Relaxed structures: Cd2HgSe2Te

In Cd2HgSe2Te, a fraction x of the Cd atoms was replaced by Zn. Every composition used one cell of 12 atoms with 4 of these sites, and the atoms and the lattice relaxed.

Cd2HgSe2Te (Cm), relaxed in r2SCAN (our DFT code):
{"group": "Cm", "cell": {"a": 7.699, "b": 4.45, "c": 10.87, "beta": 90.04}, "sites": [["Cd", "2a", 0.3332, 0, 0.6657], ["Cd", "2a", 0.4999, 0.5, 0.9855], ["Hg", "2a", 0.1668, 0.5, 0.3475], ["Se", "2a", 0.1666, 0.5, 0.5932], ["Se", "2a", 0.3333, 0, 0.9113], ["Te", "2a", 0.0001, 0, 0.2468]]}

Cd2HgSe2Te (Cm), relaxed in PBEsol (our DFT code):
{"group": "Cm", "cell": {"a": 7.629, "b": 4.412, "c": 10.777, "beta": 90.07}, "sites": [["Cd", "2a", 0.3332, 0, 0.6659], ["Cd", "2a", 0.4999, 0.5, 0.9856], ["Hg", "2a", 0.1667, 0.5, 0.3475], ["Se", "2a", 0.1667, 0.5, 0.5929], ["Se", "2a", 0.3334, 0, 0.9115], ["Te", "2a", 0.0001, 0, 0.2466]]}

Cd2HgSe2Te (Cm), relaxed in r2SCAN+rVV10 (our DFT code):
{"group": "Cm", "cell": {"a": 7.654, "b": 4.424, "c": 10.804, "beta": 90.05}, "sites": [["Cd", "2a", 0.3332, 0, 0.6655], ["Cd", "2a", 0.4999, 0.5, 0.9853], ["Hg", "2a", 0.1668, 0.5, 0.3478], ["Se", "2a", 0.1666, 0.5, 0.5935], ["Se", "2a", 0.3333, 0, 0.9113], ["Te", "2a", 0.0001, 0, 0.2466]]}

Cd2HgSe2Te (Cm), relaxed in HSE06 (our DFT code):
{"group": "Cm", "cell": {"a": 7.709, "b": 4.451, "c": 10.878, "beta": 90.0}, "sites": [["Cd", "2a", 0, 0, 0.9863], ["Cd", "2a", 0.3333, 0, 0.6658], ["Hg", "2a", 0.1666, 0.5, 0.3468], ["Se", "2a", 0.1667, 0.5, 0.5921], ["Se", "2a", 0.3334, 0, 0.9114], ["Te", "2a", 0, 0, 0.2477]]}

Cd2HgSe2Te (Cm), relaxed in LDA (CP2K):
{"group": "Cm", "cell": {"a": 7.579, "b": 4.384, "c": 10.707, "beta": 90.07}, "sites": [["Cd", "2a", 0.3333, 0, 0.6659], ["Cd", "2a", 0.5, 0.5, 0.9854], ["Hg", "2a", 0.1666, 0.5, 0.3482], ["Se", "2a", 0.1667, 0.5, 0.593], ["Se", "2a", 0.3334, 0, 0.9113], ["Te", "2a", 0.0001, 0, 0.2463]]}

ZnCd3Hg2Se4Te2 (Cm), relaxed in PBEsol (our DFT code):
{"group": "Cm", "cell": {"a": 22.649, "b": 4.35, "c": 7.544, "beta": 109.42}, "sites": [["Cd", "2a", 0.0075, 0.5, 0.5067], ["Cd", "2a", 0.1643, 0.5, 0.329], ["Cd", "2a", 0.1654, 0, 0.8352], ["Hg", "2a", 0.3264, 0, 0.6647], ["Hg", "2a", 0.328, 0.5, 0.1547], ["Se", "2a", 0.0399, 0.5, 0.1918], ["Se", "2a", 0.042, 0, 0.7246], ["Se", "2a", 0.203, 0, 0.5381], ["Se", "2a", 0.2049, 0.5, 0.0381], ["Te", "2a", 0.3769, 0, 0.3783], ["Te", "2a", 0.3838, 0.5, 0.8814], ["Zn", "2a", 0.0079, 0, 0.0073]]}

ZnCd3Hg2Se4Te2 (Cm), relaxed in r2SCAN+rVV10 (our DFT code):
{"group": "Cm", "cell": {"a": 22.712, "b": 4.356, "c": 7.567, "beta": 109.41}, "sites": [["Cd", "2a", 0.0077, 0.5, 0.5065], ["Cd", "2a", 0.1643, 0.5, 0.3281], ["Cd", "2a", 0.1655, 0, 0.8364], ["Hg", "2a", 0.3256, 0, 0.6648], ["Hg", "2a", 0.3287, 0.5, 0.1544], ["Se", "2a", 0.0398, 0.5, 0.1909], ["Se", "2a", 0.0422, 0, 0.7254], ["Se", "2a", 0.2022, 0, 0.5377], ["Se", "2a", 0.2052, 0.5, 0.0386], ["Te", "2a", 0.3769, 0, 0.3795], ["Te", "2a", 0.384, 0.5, 0.8807], ["Zn", "2a", 0.008, 0, 0.0069]]}

ZnCd3Hg2Se4Te2 (Cm), relaxed in HSE06 (our DFT code):
{"group": "Cm", "cell": {"a": 22.842, "b": 4.396, "c": 7.624, "beta": 109.45}, "sites": [["Cd", "2a", 0.0069, 0.5, 0.5061], ["Cd", "2a", 0.1646, 0.5, 0.3292], ["Cd", "2a", 0.1658, 0, 0.835], ["Hg", "2a", 0.3273, 0, 0.666], ["Hg", "2a", 0.3283, 0.5, 0.157], ["Se", "2a", 0.0402, 0.5, 0.1924], ["Se", "2a", 0.0422, 0, 0.7233], ["Se", "2a", 0.2035, 0, 0.538], ["Se", "2a", 0.205, 0.5, 0.0377], ["Te", "2a", 0.3762, 0, 0.3779], ["Te", "2a", 0.3827, 0.5, 0.8818], ["Zn", "2a", 0.0073, 0, 0.0056]]}

ZnCdHgSe2Te (Cm), relaxed in PBEsol (our DFT code):
{"group": "Cm", "cell": {"a": 22.389, "b": 4.277, "c": 7.455, "beta": 109.1}, "sites": [["Cd", "2a", 0.0083, 0, 0.0103], ["Cd", "2a", 0.1657, 0, 0.8294], ["Hg", "2a", 0.3241, 0, 0.6468], ["Hg", "2a", 0.3244, 0.5, 0.1657], ["Se", "2a", 0.0408, 0, 0.6937], ["Se", "2a", 0.049, 0.5, 0.2312], ["Se", "2a", 0.1999, 0, 0.5169], ["Se", "2a", 0.2006, 0.5, 0.0527], ["Te", "2a", 0.3762, 0.5, 0.8777], ["Te", "2a", 0.3858, 0, 0.3823], ["Zn", "2a", 0.0104, 0.5, 0.5084], ["Zn", "2a", 0.1648, 0.5, 0.3349]]}

ZnCdHgSe2Te (Cm), relaxed in r2SCAN+rVV10 (our DFT code):
{"group": "Cm", "cell": {"a": 22.438, "b": 4.281, "c": 7.473, "beta": 109.04}, "sites": [["Cd", "2a", 0.0081, 0, 0.0103], ["Cd", "2a", 0.1663, 0, 0.829], ["Hg", "2a", 0.3238, 0.5, 0.1661], ["Hg", "2a", 0.3243, 0, 0.6451], ["Se", "2a", 0.0412, 0, 0.6941], ["Se", "2a", 0.0491, 0.5, 0.2322], ["Se", "2a", 0.1998, 0, 0.5159], ["Se", "2a", 0.2001, 0.5, 0.0532], ["Te", "2a", 0.3758, 0.5, 0.8778], ["Te", "2a", 0.3863, 0, 0.3816], ["Zn", "2a", 0.0107, 0.5, 0.5093], ["Zn", "2a", 0.1645, 0.5, 0.3354]]}

ZnCdHgSe2Te (Cm), relaxed in HSE06 (our DFT code):
{"group": "Cm", "cell": {"a": 22.572, "b": 4.333, "c": 7.53, "beta": 109.21}, "sites": [["Cd", "2a", 0.0079, 0, 0.0097], ["Cd", "2a", 0.1658, 0, 0.8301], ["Hg", "2a", 0.3245, 0, 0.6498], ["Hg", "2a", 0.3257, 0.5, 0.1671], ["Se", "2a", 0.0409, 0, 0.6939], ["Se", "2a", 0.0487, 0.5, 0.2296], ["Se", "2a", 0.2002, 0, 0.5178], ["Se", "2a", 0.2014, 0.5, 0.0518], ["Te", "2a", 0.3756, 0.5, 0.8768], ["Te", "2a", 0.3845, 0, 0.3825], ["Zn", "2a", 0.0096, 0.5, 0.507], ["Zn", "2a", 0.165, 0.5, 0.334]]}

ZnCdHgSe2Te (Cm), relaxed in LDA (CP2K):
{"group": "Cm", "cell": {"a": 22.24, "b": 4.246, "c": 7.403, "beta": 109.08}, "sites": [["Cd", "2a", 0.0084, 0, 0.0099], ["Cd", "2a", 0.1659, 0, 0.8293], ["Hg", "2a", 0.3238, 0, 0.646], ["Hg", "2a", 0.3239, 0.5, 0.166], ["Se", "2a", 0.041, 0, 0.6932], ["Se", "2a", 0.0491, 0.5, 0.2315], ["Se", "2a", 0.1997, 0, 0.5161], ["Se", "2a", 0.2003, 0.5, 0.0532], ["Te", "2a", 0.3761, 0.5, 0.8781], ["Te", "2a", 0.3863, 0, 0.3827], ["Zn", "2a", 0.0107, 0.5, 0.5087], ["Zn", "2a", 0.1647, 0.5, 0.3354]]}

Zn3CdHg2Se4Te2 (Cm), relaxed in PBEsol (our DFT code):
{"group": "Cm", "cell": {"a": 22.227, "b": 4.231, "c": 7.346, "beta": 109.23}, "sites": [["Cd", "2a", 0.1641, 0, 0.8288], ["Hg", "2a", 0.3242, 0, 0.654], ["Hg", "2a", 0.3257, 0.5, 0.1608], ["Se", "2a", 0.0389, 0, 0.7066], ["Se", "2a", 0.045, 0.5, 0.2124], ["Se", "2a", 0.1992, 0, 0.5163], ["Se", "2a", 0.2018, 0.5, 0.052], ["Te", "2a", 0.3837, 0.5, 0.884], ["Te", "2a", 0.3856, 0, 0.3848], ["Zn", "2a", 0.0095, 0, 0.0122], ["Zn", "2a", 0.01, 0.5, 0.5088], ["Zn", "2a", 0.1625, 0.5, 0.3293]]}

Zn3CdHg2Se4Te2 (Cm), relaxed in r2SCAN+rVV10 (our DFT code):
{"group": "Cm", "cell": {"a": 22.286, "b": 4.233, "c": 7.359, "beta": 109.17}, "sites": [["Cd", "2a", 0.1645, 0, 0.829], ["Hg", "2a", 0.3238, 0, 0.6531], ["Hg", "2a", 0.3256, 0.5, 0.1604], ["Se", "2a", 0.0392, 0, 0.7073], ["Se", "2a", 0.045, 0.5, 0.2126], ["Se", "2a", 0.1989, 0, 0.5152], ["Se", "2a", 0.2017, 0.5, 0.053], ["Te", "2a", 0.3839, 0.5, 0.8839], ["Te", "2a", 0.3859, 0, 0.385], ["Zn", "2a", 0.0094, 0, 0.0121], ["Zn", "2a", 0.01, 0.5, 0.5094], ["Zn", "2a", 0.1621, 0.5, 0.3291]]}

Zn3CdHg2Se4Te2 (Cm), relaxed in HSE06 (our DFT code):
{"group": "Cm", "cell": {"a": 22.394, "b": 4.285, "c": 7.434, "beta": 109.31}, "sites": [["Cd", "2a", 0.1645, 0, 0.8298], ["Hg", "2a", 0.3249, 0, 0.6558], ["Hg", "2a", 0.3267, 0.5, 0.1624], ["Se", "2a", 0.0392, 0, 0.7064], ["Se", "2a", 0.0449, 0.5, 0.2119], ["Se", "2a", 0.1997, 0, 0.5177], ["Se", "2a", 0.2023, 0.5, 0.0514], ["Te", "2a", 0.3826, 0.5, 0.8829], ["Te", "2a", 0.3843, 0, 0.3841], ["Zn", "2a", 0.0087, 0, 0.0107], ["Zn", "2a", 0.009, 0.5, 0.5079], ["Zn", "2a", 0.1629, 0.5, 0.329]]}

Zn2HgSe2Te (Cm), relaxed in PBEsol (our DFT code):
{"group": "Cm", "cell": {"a": 7.219, "b": 4.177, "c": 10.415, "beta": 90.07}, "sites": [["Hg", "2a", 0.1671, 0.5, 0.3556], ["Se", "2a", 0.1665, 0.5, 0.6056], ["Se", "2a", 0.3331, 0, 0.9087], ["Te", "2a", 0.0005, 0, 0.229], ["Zn", "2a", 0.3331, 0, 0.6736], ["Zn", "2a", 0.4997, 0.5, 0.9775]]}

Zn2HgSe2Te (Cm), relaxed in r2SCAN+rVV10 (our DFT code):
{"group": "Cm", "cell": {"a": 7.224, "b": 4.176, "c": 10.45, "beta": 90.05}, "sites": [["Hg", "2a", 0.1673, 0.5, 0.3562], ["Se", "2a", 0.1663, 0.5, 0.606], ["Se", "2a", 0.3331, 0, 0.9082], ["Te", "2a", 0.0005, 0, 0.2282], ["Zn", "2a", 0.333, 0, 0.6738], ["Zn", "2a", 0.4997, 0.5, 0.9775]]}

Zn2HgSe2Te (Cm), relaxed in HSE06 (our DFT code):
{"group": "Cm", "cell": {"a": 7.321, "b": 4.228, "c": 10.479, "beta": 90.04}, "sites": [["Hg", "2a", 0.1666, 0.5, 0.6466], ["Se", "2a", 0.1669, 0.5, 0.3958], ["Se", "2a", 0.3332, 0, 0.091], ["Te", "2a", 0.0001, 0, 0.7687], ["Zn", "2a", 0.3335, 0, 0.3268], ["Zn", "2a", 0.4997, 0.5, 0.021]]}

Zn2HgSe2Te (Cm), relaxed in LDA (CP2K):
{"group": "Cm", "cell": {"a": 7.163, "b": 4.143, "c": 10.351, "beta": 90.08}, "sites": [["Hg", "2a", 0.1674, 0.5, 0.3566], ["Se", "2a", 0.1662, 0.5, 0.6063], ["Se", "2a", 0.3332, 0, 0.9084], ["Te", "2a", 0.0007, 0, 0.2282], ["Zn", "2a", 0.3327, 0, 0.6736], ["Zn", "2a", 0.4999, 0.5, 0.977]]}
